Relaxed structures: YVO4

In YVO4, one V atom in 4 was replaced by Hf or Ta. All runs used one cell of 24 atoms, in which the atoms and the lattice relaxed.

YVO4 (I41/a), relaxed in HISS:
{"group": "I4_1/a", "origin": 2, "cell": {"a": 4.999, "c": 11.157}, "sites": [["O", "16f", 0.1423, 0.498, 0.7953], ["V", "4a", 0, 0.25, 0.125], ["Y", "4b", 0, 0.25, 0.625]]}

Hf substituting for V in YVO4 (I41/a), 1 in 4, spin-polarized, relaxed in r2SCAN:
24
Lattice="-2.5605 -2.577 5.5571 2.5605 2.577 5.5571 -5.0792 5.1121 0" pbc="T T T"
O -3.736 3.324 0.862
O -1.313 1.734 0.98
Hf -2.55 -0.01 2.82
Y 0.01 2.567 2.805
O -3.294 3.842 3.66
O -1.686 1.468 3.794
O -4.244 1.175 4.604
O 0.761 1.236 4.647
O -5.936 3.916 4.604
O -0.741 3.897 4.647
V -5.059 -0.043 5.549
V -0.041 0.022 5.549
Y -2.537 2.611 5.569
Y -2.521 7.635 5.569
O -3.883 4.344 6.419
O -1.227 0.822 6.537
O 1.462 1.722 7.365
O -3.837 1.792 7.418
O -6.342 3.299 7.418
O -1.441 3.411 7.365
V -5.09 2.546 8.33
Y -2.529 5.123 8.291
O -4.324 3.826 9.218
O -0.854 1.088 9.351

Hf substituting for V in YVO4 (I41/a), 1 in 4, spin-polarized, relaxed in PBEsol:
24
Lattice="-2.5468 -2.5578 5.5218 2.5468 2.5578 5.5218 -5.0684 5.0903 0" pbc="T T T"
O -3.728 3.314 0.868
O -1.309 1.718 0.984
Hf -2.54 -0.006 2.795
Y 0.006 2.551 2.797
O -3.297 3.823 3.643
O -1.68 1.46 3.778
O -4.232 1.183 4.569
O 0.77 1.232 4.61
O -5.918 3.895 4.569
O -0.757 3.871 4.61
V -5.04 -0.037 5.516
V -0.041 0.024 5.516
Y -2.534 2.593 5.527
Y -2.522 7.6 5.527
O -3.874 4.322 6.39
O -1.225 0.827 6.505
O 1.46 1.703 7.308
O -1.448 3.4 7.308
O -3.821 1.779 7.364
O -6.328 3.298 7.364
Y -2.528 5.097 8.24
V -5.075 2.539 8.274
O -4.305 3.812 9.165
O -0.855 1.086 9.3

Hf substituting for V in YVO4 (I41/a), 1 in 4, spin-polarized, relaxed in r2SCAN+rVV10:
24
Lattice="-2.5536 -2.5731 5.5348 2.5536 2.5731 5.5348 -5.0566 5.0957 0" pbc="T T T"
O -3.718 3.316 0.863
O -1.305 1.723 0.98
Hf -2.541 -0.013 2.812
Y 0.013 2.56 2.788
O -3.285 3.828 3.65
O -1.671 1.463 3.785
O -4.219 1.168 4.581
O 0.764 1.233 4.62
O -5.919 3.903 4.581
O -0.738 3.888 4.62
V -5.04 -0.048 5.525
V -0.042 0.023 5.525
Y -2.527 2.604 5.55
Y -2.504 7.613 5.55
O -3.867 4.328 6.397
O -1.224 0.825 6.515
O 1.455 1.716 7.331
O -1.43 3.405 7.331
O -3.823 1.78 7.384
O -6.316 3.291 7.384
V -5.069 2.535 8.299
Y -2.516 5.108 8.26
O -4.3 3.816 9.185
O -0.857 1.085 9.32

Hf substituting for V in YVO4 (I41/a), 1 in 4, spin-polarized, relaxed in HSE06:
24
Lattice="-2.563 -2.6093 5.5652 2.563 2.6093 5.5652 -4.9999 5.0926 0" pbc="T T T"
O -3.675 3.291 0.836
O -1.267 1.752 0.963
V -2.468 5.124 2.794
Hf -2.531 -0.032 2.878
O -3.22 3.83 3.66
O -1.644 1.486 3.805
O -4.168 1.13 4.608
O 0.715 1.242 4.646
O -5.895 3.9 4.608
O -0.652 3.914 4.646
V -5.002 -0.079 5.538
V -0.061 0.016 5.538
Y -2.482 2.634 5.615
Y -2.455 7.614 5.615
O -3.825 4.348 6.401
O -1.233 0.795 6.528
O -3.798 1.786 7.434
O 1.454 1.753 7.398
O -6.264 3.243 7.434
O -1.391 3.402 7.398
Y -2.531 -0.032 8.331
Y -2.468 5.124 8.294
O -4.28 3.809 9.225
O -0.856 1.06 9.37

Hf substituting for V in YVO4 (I41/a), 1 in 4, spin-polarized, relaxed in HISS:
24
Lattice="-2.5547 -2.6017 5.54 2.5547 2.6017 5.54 -4.9866 5.0806 0" pbc="T T T"
O -3.658 3.28 0.834
O -1.266 1.743 0.955
V -2.463 5.111 2.782
Hf -2.524 -0.031 2.865
O -3.211 3.828 3.645
O -1.641 1.488 3.784
O -4.151 1.116 4.587
O 0.705 1.235 4.626
O -5.884 3.904 4.587
O -0.644 3.907 4.626
V -4.988 -0.081 5.515
V -0.06 0.02 5.515
Y -2.481 2.634 5.592
Y -2.445 7.589 5.592
O -3.822 4.341 6.374
O -1.228 0.797 6.495
O 1.448 1.746 7.364
O -3.793 1.783 7.403
O -6.242 3.236 7.403
O -1.387 3.395 7.364
Y -2.524 -0.031 8.28
Y -2.463 5.111 8.264
O -4.269 3.792 9.185
O -0.852 1.052 9.324

Ta substituting for V in YVO4 (I41/a), 1 in 4, relaxed in r2SCAN:
24
Lattice="-2.5403 -2.5387 5.5693 2.5403 2.5387 5.5693 -5.0873 5.0842 0" pbc="T T T"
O -3.79 3.292 0.873
O -1.316 1.733 0.962
Ta -2.542 0.002 2.788
Y -0.002 2.54 2.805
O -1.753 1.388 3.745
O -3.305 3.817 3.672
O -4.282 1.214 4.633
O -5.889 3.873 4.633
O 0.752 1.264 4.676
O -0.756 3.817 4.676
V -0.012 0.019 5.571
Y -2.557 2.574 5.568
V 0.008 5.062 5.571
Y -2.533 7.591 5.568
O -3.841 4.334 6.442
O -1.228 0.809 6.531
O 1.397 1.744 7.418
O -3.825 1.786 7.44
O -6.347 3.301 7.44
O -1.401 3.337 7.418
V -5.086 2.544 8.342
Y -2.545 5.083 8.337
O -4.326 3.809 9.241
O -0.791 1.154 9.314

Ta substituting for V in YVO4 (I41/a), 1 in 4, relaxed in PBEsol:
24
Lattice="-2.5287 -2.5266 5.5322 2.5287 2.5266 5.5322 -5.0665 5.0622 0" pbc="T T T"
O -3.777 3.284 0.873
O -1.31 1.713 0.967
Ta -2.531 0.002 2.767
Y -0.002 2.529 2.786
O -1.739 1.387 3.728
O -3.298 3.796 3.653
O -4.256 1.21 4.594
O 0.756 1.263 4.638
O -0.76 3.795 4.638
O -5.873 3.857 4.594
V -0.012 0.021 5.535
Y -2.548 2.563 5.53
V 0.008 5.036 5.535
Y -2.523 7.557 5.53
O -3.823 4.31 6.405
O -1.223 0.818 6.499
O 1.398 1.728 7.361
O -3.805 1.772 7.383
O -6.324 3.295 7.383
O -1.402 3.33 7.361
V -5.064 2.533 8.285
Y -2.535 5.06 8.282
O -4.302 3.797 9.185
O -0.794 1.144 9.261

Ta substituting for V in YVO4 (I41/a), 1 in 4, relaxed in r2SCAN+rVV10:
24
Lattice="-2.5333 -2.5317 5.5455 2.5333 2.5317 5.5455 -5.0737 5.0705 0" pbc="T T T"
O -3.778 3.288 0.874
O -1.313 1.721 0.963
Ta -2.535 0.002 2.775
Y -0.002 2.533 2.792
O -1.743 1.384 3.734
O -3.301 3.807 3.66
O -4.265 1.209 4.608
O -5.879 3.865 4.608
O 0.756 1.26 4.651
O -0.759 3.807 4.651
V -0.012 0.02 5.548
Y -2.552 2.567 5.544
V 0.008 5.047 5.548
Y -2.526 7.571 5.544
O -3.832 4.318 6.42
O -1.223 0.814 6.509
O 1.394 1.734 7.381
O -3.815 1.776 7.403
O -6.329 3.298 7.403
O -1.397 3.333 7.381
V -5.072 2.537 8.306
Y -2.539 5.069 8.302
O -4.31 3.798 9.206
O -0.794 1.151 9.28

Ta substituting for V in YVO4 (I41/a), 1 in 4, relaxed in HSE06:
24
Lattice="-2.5352 -2.5337 5.5713 2.5352 2.5337 5.5713 -5.0774 5.0744 0" pbc="T T T"
O -3.779 3.277 0.862
O -1.317 1.738 0.957
Ta -2.537 0.002 2.79
Y -0.002 2.535 2.808
O -1.756 1.392 3.74
O -3.289 3.813 3.665
O -4.279 1.207 4.642
O -5.872 3.871 4.642
O 0.739 1.259 4.688
O -0.743 3.812 4.688
V -0.012 0.02 5.574
Y -2.551 2.572 5.569
V 0.009 5.051 5.574
Y -2.53 7.574 5.569
O -3.838 4.335 6.433
O -1.222 0.799 6.528
O 1.4 1.746 7.427
O -1.403 3.325 7.427
O -3.821 1.793 7.45
O -6.33 3.285 7.45
V -5.076 2.539 8.344
Y -2.54 5.073 8.338
O -4.327 3.799 9.236
O -0.783 1.146 9.312

Ta substituting for V in YVO4 (I41/a), 1 in 4, relaxed in HISS:
24
Lattice="-2.5278 -2.5267 5.5441 2.5278 2.5267 5.5441 -5.0613 5.0592 0" pbc="T T T"
O -3.76 3.265 0.857
O -1.319 1.731 0.954
Ta -2.529 0.001 2.777
Y -0.001 2.528 2.793
O -3.277 3.807 3.646
O -1.749 1.385 3.725
O -4.265 1.195 4.617
O -5.854 3.867 4.617
O 0.737 1.25 4.665
O -0.74 3.807 4.665
V -0.012 0.022 5.546
Y -2.545 2.564 5.542
V 0.009 5.035 5.546
Y -2.52 7.552 5.542
O -3.832 4.324 6.401
O -1.211 0.798 6.498
O 1.393 1.74 7.389
O -3.814 1.789 7.414
O -6.306 3.273 7.414
O -1.396 3.316 7.389
V -5.06 2.531 8.303
Y -2.532 5.058 8.298
O -4.315 3.782 9.19
O -0.782 1.145 9.269
